Relaxed structures: WTi3Si4

A uniaxial stress strained WTi3Si4 along [001]. Positive strain is tensile. Indices refer to the conventional cell of the ordered crystal (Pmm2). On the hexagonal axes of the simpler crystal in which Ti and W aren't told apart, [001] is of the type <10-10>. The atoms and the rest of the lattice relaxed, so that the only stress is the imposed one.

WTi3Si4 (Pmm2), -0.5% uniaxial strain along [001], relaxed in r2SCAN (VASP):
{"group": "Pmm2", "cell": {"a": 3.014, "b": 8.126, "c": 4.811}, "sites": [["Si", "2g", 0, 0.2498, 0.6269], ["Si", "2h", 0.5, 0.244, 0.124], ["Ti", "1b", 0, 0.5, 0.9779], ["Ti", "1c", 0.5, 0, 0.4779], ["Ti", "1d", 0.5, 0.5, 0.4738], ["W", "1a", 0, 0, 0.9746]]}

WTi3Si4 (Pmm2), -0.5% uniaxial strain along [001], relaxed in PBEsol (VASP):
{"group": "Pmm2", "cell": {"a": 2.953, "b": 8.14, "c": 4.816}, "sites": [["Si", "2g", 0, 0.2498, 0.628], ["Si", "2h", 0.5, 0.2455, 0.1287], ["Ti", "1b", 0, 0.5, 0.9743], ["Ti", "1c", 0.5, 0, 0.4746], ["Ti", "1d", 0.5, 0.5, 0.4719], ["W", "1a", 0, 0, 0.9717]]}

WTi3Si4 (Pmm2), -1% uniaxial strain along [001], relaxed in r2SCAN (VASP):
{"group": "Pmm2", "cell": {"a": 3.025, "b": 8.125, "c": 4.787}, "sites": [["Si", "2g", 0, 0.2498, 0.6255], ["Si", "2h", 0.5, 0.244, 0.1233], ["Ti", "1b", 0, 0.5, 0.9792], ["Ti", "1c", 0.5, 0, 0.4789], ["Ti", "1d", 0.5, 0.5, 0.4751], ["W", "1a", 0, 0, 0.9752]]}

WTi3Si4 (Pmm2), -1% uniaxial strain along [001], relaxed in PBEsol (VASP):
{"group": "Pmm2", "cell": {"a": 2.966, "b": 8.136, "c": 4.792}, "sites": [["Si", "2g", 0, 0.2498, 0.627], ["Si", "2h", 0.5, 0.2454, 0.1275], ["Ti", "1b", 0, 0.5, 0.9756], ["Ti", "1c", 0.5, 0, 0.4757], ["Ti", "1d", 0.5, 0.5, 0.4729], ["W", "1a", 0, 0, 0.9727]]}

WTi3Si4 (Pmm2), -1.5% uniaxial strain along [001], relaxed in r2SCAN (VASP):
{"group": "Pmm2", "cell": {"a": 3.034, "b": 8.125, "c": 4.762}, "sites": [["Si", "2g", 0, 0.2499, 0.6241], ["Si", "2h", 0.5, 0.2442, 0.1227], ["Ti", "1b", 0, 0.5, 0.9804], ["Ti", "1c", 0.5, 0, 0.4799], ["Ti", "1d", 0.5, 0.5, 0.4764], ["W", "1a", 0, 0, 0.9758]]}

WTi3Si4 (Pmm2), -1.5% uniaxial strain along [001], relaxed in PBEsol (VASP):
{"group": "Pmm2", "cell": {"a": 2.978, "b": 8.132, "c": 4.768}, "sites": [["Si", "2g", 0, 0.2499, 0.6259], ["Si", "2h", 0.5, 0.2453, 0.1263], ["Ti", "1b", 0, 0.5, 0.977], ["Ti", "1c", 0.5, 0, 0.4768], ["Ti", "1d", 0.5, 0.5, 0.474], ["W", "1a", 0, 0, 0.9738]]}

WTi3Si4 (Pmm2), -1.5% uniaxial strain along [001], other dimensions held, relaxed in r2SCAN (VASP):
{"group": "Pmm2", "cell": {"a": 3.003, "b": 8.127, "c": 4.762}, "sites": [["Si", "2g", 0, 0.2498, 0.6252], ["Si", "2h", 0.5, 0.2444, 0.1238], ["Ti", "1b", 0, 0.5, 0.9787], ["Ti", "1c", 0.5, 0, 0.4788], ["Ti", "1d", 0.5, 0.5, 0.4751], ["W", "1a", 0, 0, 0.9753]]}

WTi3Si4 (Pmm2), -1.5% uniaxial strain along [001], other dimensions held, relaxed in PBEsol (VASP):
{"group": "Pmm2", "cell": {"a": 2.939, "b": 8.143, "c": 4.768}, "sites": [["Si", "2g", 0, 0.2499, 0.627], ["Si", "2h", 0.5, 0.2459, 0.1286], ["Ti", "1b", 0, 0.5, 0.9749], ["Ti", "1c", 0.5, 0, 0.475], ["Ti", "1d", 0.5, 0.5, 0.4728], ["W", "1a", 0, 0, 0.9722]]}
